Relaxed structures: Ge4Si3C

The amount of Mn in Ge4Si3C was varied, by putting it in place of one Si atom (site 1 of 3) in cells of 32 and 16 atoms. In each cell the atoms and the lattice relaxed.

Ge4Si3C (P3m1), relaxed in PBEsol (GPAW):
{"group": "P3m1", "cell": {"a": 3.744, "c": 12.469}, "sites": [["C", "1a", 0, 0, 0.9054], ["Ge", "1a", 0, 0, 0.066], ["Ge", "1a", 0, 0, 0.4089], ["Ge", "1b", "1/3", "2/3", 0.6718], ["Ge", "1c", "2/3", "1/3", 0.1456], ["Si", "1a", 0, 0, 0.6004], ["Si", "1b", "1/3", "2/3", 0.865], ["Si", "1c", "2/3", "1/3", 0.3369]]}

Mn substituting for Si (site 1 of 3) in Ge4Si3C (P3m1), 8.33% Mn, spin-polarized, relaxed in PBEsol (GPAW):
{"group": "P3m1", "cell": {"a": 7.392, "c": 12.695}, "sites": [["C", "1a", 0, 0, 0.909], ["C", "3d", 0.0021, 0.501, 0.907], ["Ge", "1a", 0, 0, 0.0676], ["Ge", "1a", 0, 0, 0.4], ["Ge", "1b", "1/3", "2/3", 0.1482], ["Ge", "1c", "2/3", "1/3", 0.6723], ["Ge", "3d", 0.0006, 0.5003, 0.0649], ["Ge", "3d", 0.1603, 0.3206, 0.6772], ["Ge", "3d", 0.3367, 0.1684, 0.1461], ["Ge", "3d", 0.5007, 0.0013, 0.4103], ["Mn", "1a", 0, 0, 0.5859], ["Si", "1b", "1/3", "2/3", 0.3374], ["Si", "1c", "2/3", "1/3", 0.8639], ["Si", "3d", 0.0023, 0.5012, 0.6005], ["Si", "3d", 0.1684, 0.3367, 0.8659], ["Si", "3d", 0.3355, 0.1677, 0.3333]]}

Mn substituting for Si (site 1 of 3) in Ge4Si3C (P3m1), 16.7% Mn, spin-polarized, relaxed in PBEsol (GPAW):
16
Lattice="1.8272 -3.1648 0 -3.6544 0 0 0 0 -25.8457" pbc="T T T"
C 0 0 -24.51
Si -1.827 -1.055 -23.997
Ge -1.827 -1.055 -21.593
Si 0 0 -20.645
Ge 0 0 -18.266
Si 0 -2.11 -17.315
Ge 0 -2.11 -14.943
Ge 0 0 -13.879
C 0 0 -11.881
Si -1.827 -1.055 -11.325
Ge -1.827 -1.055 -8.926
Mn 0 0 -7.704
Ge 0 0 -5.204
Si 0 -2.11 -4.14
Ge 0 -2.11 -1.76
Ge 0 0 -0.676
